Relaxed structures: MnSO4

Biaxial strain was applied to MnSO4 in the (100) plane. Positive strain is tensile. The atoms and the rest of the lattice relaxed, so that the only stress is the imposed one.

MnSO4 (Cmcm), -0.75% biaxial strain in the (100) plane, spin-polarized, relaxed in PBE (VASP):
{"group": "Cmcm", "cell": {"a": 5.35, "b": 8.116, "c": 6.871}, "sites": [["Mn", "4a", 0, 0, 0], ["O", "8f", 0, 0.2506, 0.571], ["O", "8g", 0.2296, 0.4591, 0.75], ["S", "4c", 0, 0.3505, 0.75]]}

MnSO4 (Cmcm), +0.75% biaxial strain in the (100) plane, spin-polarized, relaxed in PBE (VASP):
{"group": "Cmcm", "cell": {"a": 5.301, "b": 8.238, "c": 6.975}, "sites": [["Mn", "4a", 0, 0, 0], ["O", "8f", 0, 0.2467, 0.574], ["O", "8g", 0.2313, 0.4531, 0.75], ["S", "4c", 0, 0.3457, 0.75]]}

MnSO4 (Cmcm), +1.5% biaxial strain in the (100) plane, spin-polarized, relaxed in PBE (VASP):
{"group": "Cmcm", "cell": {"a": 5.278, "b": 8.3, "c": 7.027}, "sites": [["Mn", "4a", 0, 0, 0], ["O", "8f", 0, 0.2447, 0.5754], ["O", "8g", 0.2321, 0.4502, 0.75], ["S", "4c", 0, 0.3433, 0.75]]}

MnSO4 (Cmcm), +1.5% biaxial strain in the (100) plane, other dimensions held, spin-polarized, relaxed in PBE (VASP):
{"group": "Cmcm", "cell": {"a": 5.325, "b": 8.3, "c": 7.027}, "sites": [["Mn", "4a", 0, 0, 0], ["O", "8f", 0, 0.2441, 0.5754], ["O", "8g", 0.2305, 0.4496, 0.75], ["S", "4c", 0, 0.343, 0.75]]}
